Relaxed structures: AgInSe2

In AgInSe2, every Se atom was replaced by S or Te. Each began in the structure of AgInSe2, and the atoms and the lattice relaxed within its symmetry.

AgInSe2 (P3m1), relaxed in WC (GPAW):
{"group": "P3m1", "cell": {"a": 4.288, "c": 6.925}, "sites": [["Ag", "1b", "1/3", "2/3", 0.0257], ["In", "1a", 0, 0, 0.4755], ["Se", "1a", 0, 0, 0.1101], ["Se", "1b", "1/3", "2/3", 0.6347]]}

AgInSe2 (P3m1), relaxed in LDA (CP2K):
{"group": "P3m1", "cell": {"a": 4.25, "c": 6.89}, "sites": [["Ag", "1b", "1/3", "2/3", 0.0235], ["In", "1a", 0, 0, 0.476], ["Se", "1a", 0, 0, 0.11], ["Se", "1b", "1/3", "2/3", 0.6364]]}

AgInS2 (P3m1), relaxed in PBEsol (VASP):
{"group": "P3m1", "cell": {"a": 4.09, "c": 6.659}, "sites": [["Ag", "1b", "1/3", "2/3", 0.0204], ["In", "1a", 0, 0, 0.4762], ["S", "1a", 0, 0, 0.1167], ["S", "1b", "1/3", "2/3", 0.6327]]}

AgInS2 (P3m1), relaxed in WC (GPAW):
{"group": "P3m1", "cell": {"a": 4.09, "c": 6.664}, "sites": [["Ag", "1b", "1/3", "2/3", 0.0196], ["In", "1a", 0, 0, 0.4768], ["S", "1a", 0, 0, 0.1174], ["S", "1b", "1/3", "2/3", 0.6323]]}

AgInS2 (P3m1), relaxed in LDA (CP2K):
{"group": "P3m1", "cell": {"a": 4.055, "c": 6.617}, "sites": [["Ag", "1b", "1/3", "2/3", 0.0187], ["In", "1a", 0, 0, 0.477], ["S", "1a", 0, 0, 0.116], ["S", "1b", "1/3", "2/3", 0.6343]]}

AgInTe2 (P3m1), relaxed in PBEsol (VASP):
{"group": "P3m1", "cell": {"a": 4.559, "c": 7.383}, "sites": [["Ag", "1b", "1/3", "2/3", 0.0261], ["In", "1a", 0, 0, 0.474], ["Te", "1a", 0, 0, 0.1043], ["Te", "1b", "1/3", "2/3", 0.6416]]}

AgInTe2 (P3m1), relaxed in WC (GPAW):
{"group": "P3m1", "cell": {"a": 4.549, "c": 7.371}, "sites": [["Ag", "1b", "1/3", "2/3", 0.0255], ["In", "1a", 0, 0, 0.4745], ["Te", "1a", 0, 0, 0.1047], ["Te", "1b", "1/3", "2/3", 0.6413]]}

AgInTe2 (P3m1), relaxed in LDA (CP2K):
{"group": "P3m1", "cell": {"a": 4.53, "c": 7.365}, "sites": [["Ag", "1b", "1/3", "2/3", 0.0232], ["In", "1a", 0, 0, 0.4754], ["Te", "1a", 0, 0, 0.1061], ["Te", "1b", "1/3", "2/3", 0.6412]]}

AgInS2 (P3m1), held on the lattice of AgInSe2, relaxed in PBEsol (VASP):
{"group": "P3m1", "cell": {"a": 4.289, "c": 6.928}, "sites": [["Ag", "1b", "1/3", "2/3", 0.06], ["In", "1a", 0, 0, 0.4677], ["S", "1a", 0, 0, 0.1137], ["S", "1b", "1/3", "2/3", 0.6046]]}

AgInS2 (P3m1), held on the lattice of AgInSe2, relaxed in WC (GPAW):
{"group": "P3m1", "cell": {"a": 4.288, "c": 6.924}, "sites": [["Ag", "1b", "1/3", "2/3", 0.0567], ["In", "1a", 0, 0, 0.4687], ["S", "1a", 0, 0, 0.1145], ["S", "1b", "1/3", "2/3", 0.6061]]}

AgInS2 (P3m1), held on the lattice of AgInSe2, relaxed in r2SCAN (VASP):
{"group": "P3m1", "cell": {"a": 4.316, "c": 7.042}, "sites": [["Ag", "1b", "1/3", "2/3", 0.0616], ["In", "1a", 0, 0, 0.4662], ["S", "1a", 0, 0, 0.1196], ["S", "1b", "1/3", "2/3", 0.5987]]}

AgInS2 (P3m1), held on the lattice of AgInSe2, relaxed in LDA (CP2K):
{"group": "P3m1", "cell": {"a": 4.25, "c": 6.889}, "sites": [["Ag", "1b", "1/3", "2/3", 0.0423], ["In", "1a", 0, 0, 0.4718], ["S", "1a", 0, 0, 0.116], ["S", "1b", "1/3", "2/3", 0.6158]]}
